Crystal record: Sc2TaNbPd12 (I4/mmm)

This crystal was built from ScNbPd6 (P4/mmm) by replacing 50% of the Nb by Ta in an ordered pattern.

VASP relaxed the cell in r2SCAN, with PBE PAW potentials (Sc_sv, Nb_sv, Pd, Ta_pv), a 450 eV cutoff, Gaussian smearing of 0.1 eV. A copy was also relaxed with PBEsol (VASP) and the machine-learned potential SevenNet-0.

Computing times, on virtual CPUs of a shared Intel Xeon server
Method | k-points | One run
r2SCAN (VASP) | 6×6×6 | 4.7 min on 8 CPUs
PBEsol (VASP) | 6×6×6 | 2.6 min on 4 CPUs
MS1 (VASP) | 6×6×6 | 4.3 min on 6 CPUs
SCAN (VASP) | 6×6×6 | 5.7 min on 6 CPUs
SevenNet-0 | n/a | under 1 s on 1 CPU
One run is the wall time to compute the 16-atom cell from scratch, at fixed geometry with those k-points, plus any analysis of its bands, orbitals and charges, which differs between methods.

The density of states is a broadened average over interpolated bands, and can be 20% or more from the value at the Fermi level itself. The k-mesh alone can make changes of about 3% in the density of states, so its trend here is hardly resolved.

Method | Formation energy (eV/atom) | Volume per atom (Å³) | Bulk modulus (GPa) | Density of states within 0.4 eV of E_F (states/eV per atom)
r2SCAN | −0.683 | 15.49 | n/a | 0.44
PBEsol | −0.693 | 15.11 | n/a | 0.47
SevenNet-0 | −0.694 | 15.84 | 160 | n/a

It has no band gap in r2SCAN, and the states at the Fermi level are mainly Pd d and Nb d.

At 0 K, SevenNet-0 finds no imaginary vibration in a supercell of 64 atoms.

The crystal is tetragonal (I4/mmm). Its primitive cell in fractional coordinates:
a, b, c = 5.587, 5.587, 8.868 Å; α, β, γ = 108.36°, 108.36°, 90°
Sc 0.9997 0.9997 0.9994
Sc 0.5003 0.5003 0.0006
Ta 0.25 0.25 0.5
Nb 0.75 0.75 0.5
Pd 0 0.5 0
Pd 0.5 0 0
Pd 0.25 0.75 0.5
Pd 0.75 0.25 0.5
Pd 0.3782 0.8792 0.2574
Pd 0.8792 0.3782 0.2574
Pd 0.6208 0.1218 0.7426
Pd 0.1218 0.6208 0.7426
Pd 0.8792 0.8792 0.2574
Pd 0.3782 0.3782 0.2574
Pd 0.1218 0.1218 0.7426
Pd 0.6208 0.6208 0.7426